Orthorhombic Rh3Co2Sn2P from first principles

The starting structure is that of Rh5Ga2As (Pbam), with the Rh on one of its sites replaced by Co, As replaced by P, and Ga replaced by Sn.

VASP relaxed the atoms and the lattice in PBE, with PBE PAW potentials (P, Co, Rh_pv, Sn_d), a 520 eV cutoff, Gaussian smearing of 0.1 eV and 5×3×7 k-points along the computed cell's own vectors. The spins are collinear and spin–orbit coupling is left out, so no moment has an orbital part. An atom's moment is the part within a sphere round it, so the atoms' moments needn't add up to the cell's.

Computing times, on virtual CPUs of a shared server
Method | k-points | Work | Runs | Total CPU time
PBE (VASP) | 5×3×7 | 1 cell of 16 atoms, relaxed | 5 | 3.6 h
A total includes any relaxation, mostly from another method's geometry, and further runs for band edges, spin states, other properties or references, whose cells and meshes can differ.

A machine-learned potential finds that the relaxed structure, once disturbed, distorts and gains about 17 meV per atom or more. The PBE formation energy is against the pure elements, each relaxed by the same method, and has no fitted corrections. In a test on known compounds, such values lay typically 0.05 eV per atom from measured enthalpies, and over 0.18 in one case of ten. It doesn't show whether the crystal is stable against other compounds.

The crystal is orthorhombic (Pbam). Its 16-atom cell in fractional coordinates:
a, b, c = 5.58, 10.609, 3.989 Å; α, β, γ = 90°, 90°, 90°
P 0 0.5 0
P 0.5 0 0
Co 0.3482 0.9146 0.5
Co 0.6518 0.0854 0.5
Co 0.8482 0.5854 0.5
Co 0.1518 0.4146 0.5
Rh 0.8889 0.293 0
Rh 0.1111 0.707 0
Rh 0.3889 0.207 0
Rh 0.6111 0.793 0
Rh 0.5 0.5 0
Rh 0 0 0
Sn 0.4073 0.659 0.5
Sn 0.5927 0.341 0.5
Sn 0.0927 0.159 0.5
Sn 0.9073 0.841 0.5

Spin moments in μB, in the same order of atoms:
PBE: 0.00 0.00 0.00 0.00 0.00 0.00 0.00 0.00 0.00 0.00 0.00 0.00 0.00 0.00 0.00 0.00

Net spin moment of the 16-atom cell: PBE gives 0.00 μB
Formation energy: PBE gives −0.276 eV/atom
Volume: PBE gives 14.76 Å³ per atom

In PBE the state given has no atom with a moment of 0.1 μB or more, and no gap or one of under 0.1 eV. Its spins started with sizes of 2.5 μB on Co. The crystal was first relaxed from a start with parallel spins, and two other patterns of signs were then tried at that geometry. Both ended with much the same moments as the first. An order that wasn't tried may lie lower. The relaxation kept the symmetry of the atoms and their starting spins. Any distortions of under 0.02 Å were then averaged out.